Orthorhombic TlLiCu2Br4 from first principles

This crystal was built from KLiCu2Br4 (I222) by replacing K by Tl.

The geometry is from HSE06 (our DFT code, 420 eV cutoff) under symmetry constraints. Values from r2SCAN (our DFT code) and the machine-learned potential PET-OMAD-S follow a separate relaxation.

Computing times, on virtual CPUs of a shared AMD EPYC server
Method | k-points | One run
HSE06 (our DFT code) | 5×5×5 | 60 s on 4 CPUs
r2SCAN (our DFT code) | 5×5×5 | 62 s on 1 CPU
MS2 (GPAW) | 5×5×5 | not given
MS-PBEl (VASP) | 5×5×5 | not given
HSEsol (our DFT code) | 3×3×3 | 84 s on 1 CPU
PET-OMAD-S | n/a | under 1 s on 1 CPU
One run is the wall time to compute the 8-atom cell from scratch, at fixed geometry with those k-points, plus any analysis of its bands, orbitals and charges, which differs between methods. Semilocal runs correct the energies, forces and stresses of HSEsol (our DFT code) for a coarse k-mesh, and a single run's time leaves them out.

Spin-orbit coupling is left out of the properties listed below, though the crystal holds Tl. The formation energy's elemental references include the Br2 molecule.

The crystal is orthorhombic (I222). Its primitive cell in JSON:
{"lattice_angstrom": [[4.0434, -3.4141, -4.3058], [-4.0434, 3.4141, -4.3058], [4.0434, 3.4141, 4.3058]], "species": ["Li", "Tl", "Cu", "Cu", "Br", "Br", "Br", "Br"], "fractional": [[0.5, 0.5, 0.0], [0.0, 0.0, 0.0], [0.6563, 0.1563, 0.5], [0.3437, 0.8437, 0.5], [0.4999, 0.564, 0.4017], [0.1622, 0.0982, 0.5983], [0.5001, 0.9018, 0.064], [0.8378, 0.436, 0.936]]}

Property | HSE06 | r2SCAN | PET-OMAD-S
Band gap (eV) | 3.75 | 2.62 | n/a
Formation energy (eV/atom) | −0.932 | −0.926 | −0.766
Volume per atom (Å³) | 29.72 | 28.13 | 26.55
Bulk modulus (GPa) | n/a | n/a | 15
Harmonic-mean electron mass (m_e) | n/a | 1.032 | n/a

The hybrid HSEsol in our DFT code disagrees on the harmonic-mean electron mass, giving 0.539 m_e.

At 0 K, HSE06 finds no imaginary vibration at the zone centre, though PBEsol in our DFT code finds a vibration that is very soft or unstable.